Crystal record: TiNbVIr (F-43m)

The starting structure is a calculated one from the Alexandria database (agm001293605).

The geometry is from r2SCAN (our DFT code, 500 eV cutoff) under symmetry constraints. Single-point runs followed with the hybrid HSE06 (our DFT code). Values from PBEsol (our DFT code) and the machine-learned potential MACE-MPA-0 follow a separate relaxation.

Computing times, on virtual CPUs of a shared AMD EPYC server
Method | k-points | One run
r2SCAN (our DFT code) | 11×11×11 | 34 s on 1 CPU
r2SCAN (VASP) | 11×11×11 | not given
PBEsol (our DFT code) | 11×11×11 | 39 s on 1 CPU
r2SCAN+SOC (our DFT code) | 11×11×11 | 52 s on 1 CPU
HSE06 (our DFT code) | 10×10×10 | 62 s on 6 CPUs
HSE12s (our DFT code) | 10×10×10 | 60 s on 6 CPUs
MACE-MPA-0 | n/a | under 1 s on 1 CPU
One run is the wall time to compute the 4-atom cell from scratch, at fixed geometry with those k-points, plus any analysis of its bands, orbitals and charges, which differs between methods.

The Fermi velocity is from interpolated bands, which at times puts it 10 to 20% too low. HSE06 tends to make a metal's bands too wide and its moments too large, so a GGA is often nearer to measurement. The density of states is a broadened average over interpolated bands, and can be 20% or more from the value at the Fermi level itself.

Property | r2SCAN | HSE06 | PBEsol | MACE-MPA-0
Formation energy (eV/atom) | −0.511 | n/a | −0.474 | −0.455
Volume per atom (Å³) | 14.92 | n/a | 14.62 | 15.17
Bulk modulus (GPa) | n/a | n/a | 226 | 242
Density of states at E_F (states/eV per atom) | 0.66 | 0.58 | 0.64 | n/a
Shear modulus (GPa) | n/a | n/a | 97 | 58
Debye temperature from elasticity (K) | n/a | n/a | 406 | 320
Highest phonon at Γ (cm⁻¹) | n/a | n/a | 278 | 227
Mean Fermi velocity (10⁵ m/s) | 4.2 | 4.9 | 4.3 | n/a

It has no band gap in r2SCAN. It has none in HSE06 or HSE12s either.

At 0 K, PBEsol finds no imaginary vibration at the zone centre.

Cubic, F-43m (No. 216), with a = 6.203 Å
Ti 4a (0, 0, 0)
V 4b (0, 0, 1/2)
Nb 4c (1/4, 1/4, 1/4)
Ir 4d (1/4, 1/4, 3/4)